Relaxed structures: Pd4NiAlP

One point defect at a time was put into Pd4NiAlP: Ni vacancy; Ni interstitial. The perfect cell has 28 atoms. Its lattice was held, and the atoms relaxed.

A neutral Ni vacancy in Pd4NiAlP (P4/mmm), 28-atom cell, relaxed in r2SCAN:
{"group": "I4/mmm", "cell": {"a": 7.761, "c": 13.046}, "sites": [["Al", "8h", 0.2444, 0.2444, 0.5], ["Ni", "2b", 0, 0, 0.5], ["Ni", "4c", 0, 0.5, 0], ["P", "4d", 0, 0.5, 0.25], ["P", "4e", 0, 0, 0.244], ["Pd", "16n", 0, 0.2496, 0.359], ["Pd", "16n", 0, 0.2503, 0.1343]]}

A neutral Ni vacancy in Pd4NiAlP (P4/mmm), 28-atom cell, relaxed in PBEsol:
{"group": "I4/mmm", "cell": {"a": 7.714, "c": 12.987}, "sites": [["Al", "8h", 0.2456, 0.2456, 0.5], ["Ni", "2b", 0, 0, 0.5], ["Ni", "4c", 0, 0.5, 0], ["P", "4d", 0, 0.5, 0.25], ["P", "4e", 0, 0, 0.2444], ["Pd", "16n", 0, 0.2494, 0.3585], ["Pd", "16n", 0, 0.2505, 0.1357]]}

A neutral Ni interstitial in Pd4NiAlP (P4/mmm), 28-atom cell, relaxed in r2SCAN:
{"group": "Imm2", "cell": {"a": 7.761, "b": 13.046, "c": 7.761}, "sites": [["Al", "4d", 0, 0.2519, 0.4763], ["Al", "4d", 0, 0.2547, 0.018], ["Ni", "2a", 0, 0, 0.9318], ["Ni", "8e", 0.2311, 0.2465, 0.2518], ["P", "4c", 0.2323, 0, 0.754], ["P", "4c", 0.2428, 0.5, 0.7524], ["Pd", "4d", 0, 0.1046, 0.245], ["Pd", "4d", 0, 0.1514, 0.7455], ["Pd", "4d", 0, 0.3823, 0.7548], ["Pd", "4d", 0, 0.3954, 0.2476], ["Pd", "8e", 0.2444, 0.3842, 0.5017], ["Pd", "8e", 0.2459, 0.11, 0.5036]]}

A neutral Ni interstitial in Pd4NiAlP (P4/mmm), 28-atom cell, relaxed in PBEsol:
{"group": "Imm2", "cell": {"a": 7.714, "b": 12.987, "c": 7.714}, "sites": [["Al", "4d", 0, 0.2461, 0.9847], ["Al", "4d", 0, 0.2485, 0.5216], ["Ni", "2b", 0, 0.5, 0.0542], ["Ni", "8e", 0.233, 0.253, 0.7489], ["P", "4c", 0.2312, 0.5, 0.246], ["P", "4c", 0.2426, 0, 0.2484], ["Pd", "4d", 0, 0.1044, 0.7534], ["Pd", "4d", 0, 0.1169, 0.2451], ["Pd", "4d", 0, 0.3544, 0.2554], ["Pd", "4d", 0, 0.3952, 0.7546], ["Pd", "8e", 0.243, 0.115, 0.4988], ["Pd", "8e", 0.2466, 0.3907, 0.4974]]}
